Relaxed structures: ScMnSi

The outermost plane of Mn on both faces of a (100) film of ScMnSi was replaced by V, Cr or Fe. The film has 12 atoms in its cell. They relaxed, at the in-plane lattice that an earlier step gave it.

A (100) film of ScMnSi, about 8 Å thick (on the ordered crystal's own axes), spin-polarized, relaxed in PBEsol:
12
Lattice="3.7451 0 0 0 6.6293 0 0 0 18.6177" pbc="T T F"
Si 1.873 5.1 6.546
Sc 1.873 2.162 6.617
Mn 0 6.539 6.657
Mn 1.873 0.036 8.401
Si 0 1.519 8.42
Sc 0 4.349 8.355
Si 1.873 5.11 10.198
Mn 0 6.593 10.217
Sc 1.873 2.281 10.263
Mn 1.873 0.091 11.961
Sc 0 4.468 12.001
Si 0 1.53 12.071

A (100) film of ScMnSi, about 8 Å thick (on the ordered crystal's own axes), spin-polarized, relaxed in r2SCAN (doubtful):
12
Lattice="3.7451 0 0 0 6.6293 0 0 0 18.6177" pbc="T T F"
Si 1.873 5.052 6.428
Mn 0 6.574 6.407
Sc 1.873 2.243 6.471
Si 0 1.563 8.306
Sc 0 4.379 8.362
Mn 1.873 6.596 8.358
Mn 0 0.033 10.259
Sc 1.873 2.251 10.255
Si 1.873 5.067 10.312
Sc 0 4.386 12.147
Mn 1.873 0.056 12.211
Si 0 1.577 12.19

A (100) film of ScMnSi, about 8 Å thick (on the ordered crystal's own axes), with V for the outermost Mn, spin-polarized, relaxed in PBEsol:
12
Lattice="3.7451 0 0 0 6.6293 0 0 0 18.5252" pbc="T T F"
Si 1.873 4.902 6.53
Sc 1.873 2.148 6.574
V 0 6.424 6.751
Mn 1.873 0.01 8.23
Si 0 1.502 8.432
Sc 0 4.287 8.379
Sc 1.873 2.342 10.146
Si 1.873 5.127 10.093
Mn 0 6.62 10.296
V 1.873 0.206 11.774
Si 0 1.727 11.995
Sc 0 4.481 11.951

A (100) film of ScMnSi, about 8 Å thick (on the ordered crystal's own axes), with V for the outermost Mn, spin-polarized, relaxed in r2SCAN (doubtful):
12
Lattice="3.7451 0 0 0 6.6293 0 0 0 18.5252" pbc="T T F"
V 0 6.595 6.221
Sc 1.873 2.24 6.397
Si 1.873 5.04 6.414
Si 0 1.513 8.211
Sc 0 4.385 8.332
Mn 1.873 6.584 8.314
Mn 0 0.046 10.212
Sc 1.873 2.244 10.194
Si 1.873 5.116 10.314
Si 0 1.59 12.111
Sc 0 4.389 12.129
V 1.873 0.034 12.304

A (100) film of ScMnSi, about 8 Å thick (on the ordered crystal's own axes), with Cr for the outermost Mn, spin-polarized, relaxed in PBEsol:
12
Lattice="3.7451 0 0 0 6.6293 0 0 0 18.5252" pbc="T T F"
Cr 0 6.544 6.431
Si 1.873 5.059 6.514
Sc 1.873 2.187 6.567
Mn 1.873 0.007 8.334
Si 0 1.468 8.318
Sc 0 4.373 8.352
Sc 1.873 2.256 10.173
Si 1.873 5.161 10.207
Mn 0 6.622 10.191
Si 0 1.57 12.011
Sc 0 4.442 11.958
Cr 1.873 0.085 12.095

A (100) film of ScMnSi, about 8 Å thick (on the ordered crystal's own axes), with Cr for the outermost Mn, spin-polarized, relaxed in r2SCAN:
12
Lattice="3.7451 0 0 0 6.6293 0 0 0 18.5252" pbc="T T F"
Cr 0 6.572 6.302
Si 1.873 5.036 6.432
Sc 1.873 2.264 6.475
Si 0 1.521 8.265
Sc 0 4.369 8.333
Mn 1.873 6.606 8.31
Mn 0 0.023 10.215
Sc 1.873 2.26 10.193
Si 1.873 5.108 10.26
Si 0 1.594 12.093
Sc 0 4.365 12.05
Cr 1.873 0.058 12.223

A (100) film of ScMnSi, about 8 Å thick (on the ordered crystal's own axes), with Fe for the outermost Mn, spin-polarized, relaxed in PBEsol:
12
Lattice="3.7451 0 0 0 6.6293 0 0 0 18.5252" pbc="T T F"
Si 1.873 5.161 6.473
Sc 1.873 2.133 6.593
Fe 0 6.5 6.799
Sc 0 4.339 8.263
Mn 1.873 0.054 8.365
Si 0 1.565 8.409
Si 1.873 5.064 10.116
Mn 0 6.575 10.161
Sc 1.873 2.29 10.262
Fe 1.873 0.129 11.727
Sc 0 4.496 11.932
Si 0 1.468 12.052

A (100) film of ScMnSi, about 8 Å thick (on the ordered crystal's own axes), with Fe for the outermost Mn, spin-polarized, relaxed in r2SCAN:
12
Lattice="3.7451 0 0 0 6.6293 0 0 0 18.5252" pbc="T T F"
Si 1.873 5.108 6.38
Sc 1.873 2.155 6.487
Fe 0 6.492 6.646
Mn 1.873 0 8.334
Si 0 1.585 8.335
Sc 0 4.361 8.277
Mn 0 0 10.191
Sc 1.873 2.269 10.248
Si 1.873 5.045 10.191
Fe 1.873 0.138 11.88
Sc 0 4.475 12.038
Si 0 1.522 12.145
